Hf4O4TeS3 (Amm2)

Hf4O4TeS3 was modelled from ZrOTe (P4/nmm) by replacing 75% of the Te by S in an ordered pattern, then replacing Zr by Hf, then rearranging the S and Te atoms into a pattern of space group Ama2.

Method
We optimised the atoms and lattice with plane-wave HSE06+D3 in VASP, keeping the symmetry. For comparison we relaxed it with r2SCAN+D3(BJ) (VASP) and the machine-learned potential SevenNet-0+D3(BJ).

Computing times, on virtual CPUs of a shared AMD EPYC server
Method | k-points | One run
HSE06+D3 (VASP) | 2×2×2 | 14 min on 16 CPUs
r2SCAN+D3(BJ) (VASP) | 3×3×3 | 5.8 min on 2 CPUs
r2SCAN+rVV10 (VASP) | 3×3×3 | 6.1 min on 2 CPUs
DD-RSH-CAM (VASP) | 2×2×2 | 10 min on 16 CPUs
SevenNet-0+D3(BJ) | n/a | under 1 s on 1 CPU
One run is the wall time to compute the 24-atom cell from scratch, at fixed geometry with those k-points, plus any analysis of its bands, orbitals and charges, which differs between methods. One run of DD-RSH-CAM (VASP) leaves out the run for its permittivity. Semilocal runs correct the energies, forces and stresses of HSE06+D3 (VASP) for a coarse k-mesh, and a single run's time leaves them out.

Spin-orbit coupling is left out of the properties listed below, though the crystal holds Te. The formation energy's elemental references include the S8 molecule. HSE06+D3 (VASP): In tests on layered crystals, this functional mostly had a layer's own lattice within 1%, but put the layers 2 to 3% too far apart. The HSE06+D3 k-mesh is coarse, which can put its gap about 0.1 eV off.

Structure
data_Hf4O4TeS3
_symmetry_space_group_name_H-M 'Amm2'
_symmetry_Int_Tables_number 38
_cell_length_a 3.451
_cell_length_b 6.893
_cell_length_c 16.427
_cell_angle_alpha 90
_cell_angle_beta 90
_cell_angle_gamma 90
loop_
_atom_site_label
_atom_site_fract_x
_atom_site_fract_y
_atom_site_fract_z
O1 0 0 0.0015
O2 0 0 0.4948
O3 0.5 0.2496 0.4979
Hf1 0.5 0 0.9238
Hf2 0.5 0 0.42
Hf3 0 0.2566 0.0733
S1 0.5 0 0.6487
Te1 0.5 0 0.1756
S2 0 0.2547 0.3465

Stability
At 0 K, SevenNet-0+D3(BJ) finds no imaginary vibration at the zone centre. In HSE06+D3 another ordering, of space group I4mm, lies 3 meV/atom lower.

Properties
Property | HSE06+D3 | r2SCAN+D3(BJ) | SevenNet-0+D3(BJ)
Band gap (eV) | 1.06 | 0.69 | n/a
Formation energy (eV/atom) | n/a | −2.728 | −2.517
Volume per atom (Å³) | 16.28 | 16.13 | 15.65
Bulk modulus (GPa) | n/a | n/a | 63

In HSE06+D3 the conduction edge is mainly Hf d. Rev-vdW-DF2 in the program VASP disagrees on the band gap, giving 0.41 eV.